Crystal record: RhPtCd4 (I4/mmm)

This crystal was modelled from RhAuPb4 (I422; itself made from RhPb2 by substitution) by replacing Pb by Cd, then replacing Au by Pt.

Method
Structure relaxed by PBEsol in the program Quantum ESPRESSO. Relaxed separately: the machine-learned potential MACE-MPA-0.

Computing times, on virtual CPUs of a shared server
Method | k-points | One run
PBEsol (Quantum ESPRESSO) | 9×9×9 | 1.7 min on 8 CPUs
r2SCAN (GPAW) | 9×9×9 | not given
MACE-MPA-0 | n/a | under 1 s on 1 CPU
One run is the wall time to compute the 6-atom cell from scratch, at fixed geometry with those k-points, plus any analysis of its bands, orbitals and charges, which differs between methods.

The density of states is a broadened average over interpolated bands, and can be 20% or more from the value at the Fermi level itself. A review of the runs doubts the density of states, as the k-mesh, or the interpolation on it, may be too coarse.

Structure
The crystal is tetragonal (I4/mmm). Its primitive cell in extended XYZ format, in Å:
6
Lattice="-3.2347 3.2347 2.9561 3.2347 -3.2347 2.9561 3.2347 3.2347 -2.9561" pbc="T T T"
Rh 0 0 0
Pt 0 0 2.956
Cd 1.617 1.617 1.478
Cd -1.617 1.617 1.478
Cd 1.617 1.617 -1.478
Cd 1.617 -1.617 1.478

Stability
At 0 K, local-orbital PBE in the program CP2K finds no imaginary vibration at the zone centre.

Properties
Formation energy (eV/atom): PBEsol gives −0.204, MACE-MPA-0 gives −0.260
Volume per atom (Å³): PBEsol gives 20.62, MACE-MPA-0 gives 22.36
Bulk modulus (GPa): MACE-MPA-0 gives 73
Density of states at E_F (states/eV per atom): PBEsol gives 0.35
Highest phonon at Γ (cm⁻¹): MACE-MPA-0 gives 190

It has no band gap in PBEsol.